Crystal record: NpCuSbO (P4/nmm)

NpCuSbO was modelled from NpCuPO (P4/nmm) by replacing P by Sb.

We optimised the atoms and lattice with plane-wave PBEsol in VASP, keeping the symmetry. We then ran PBEsol+SOC (VASP) on the result. For comparison we relaxed it with the machine-learned potential MACE-MPA-0.

Computing times, on virtual CPUs of a shared Intel Xeon server
Method | k-points | One run
PBEsol (VASP) | 10×10×5 | 3.5 min on 8 CPUs
PBEsol+SOC (VASP) | 10×10×5 | 4.1 min on 16 CPUs
r2SCAN (VASP) | 10×10×5 | 6.5 min on 16 CPUs
rMS-RPBEl (VASP) | 10×10×5 | 13 min on 8 CPUs
HSE06 (VASP) | 5×5×3 | 28 min on 16 CPUs
MACE-MPA-0 | n/a | under 1 s on 1 CPU
One run is the wall time to compute the 8-atom cell from scratch, at fixed geometry with those k-points, plus any analysis of its bands, orbitals and charges, which differs between methods.

In compounds of U, Np and Pu the orbital moment opposes the spin and is usually the larger, so a spin moment doesn't compare with a measured moment. Several 5f metals to which DFT gives moments, such as δ-Pu and UAl2, really have no magnetic order. Spin-orbit coupling is strong in a 5f shell, and a method leaves it out unless its name or settings say otherwise. PBEsol: Without a Hubbard U, the 5f levels lie too near the Fermi level, and PBEsol's volumes for magnetic 5f compounds are typically 4 to 5% below the measured ones. PBEsol+SOC: Without a Hubbard U, the 5f levels lie too near the Fermi level. The spins were started parallel, and another order may lie lower.

The crystal is tetragonal (P4/nmm). Its primitive cell in extended XYZ format, in Å:
8
Lattice="0 2.7809 -2.7809 0 2.7809 2.7809 8.8196 0 0" pbc="T T T"
O 4.41 0 0
O 4.41 2.781 0
Sb 7.149 1.39 -1.39
Sb 1.67 1.39 1.39
Cu 0 0 0
Cu 0 2.781 0
Np 3.237 1.39 -1.39
Np 5.583 1.39 1.39

Formation energy (eV/atom): PBEsol gives −1.235, MACE-MPA-0 gives −1.365
Spin moment per atom (μB): PBEsol gives 0.82, PBEsol+SOC gives 0.72
Volume per atom (Å³): PBEsol gives 17.05, MACE-MPA-0 gives 18.41
Bulk modulus (GPa): MACE-MPA-0 gives 83

It has no band gap in PBEsol, and the states at the Fermi level are mainly Np f.

At 0 K, MACE-MPA-0 finds no imaginary vibration in a supercell of 32 atoms.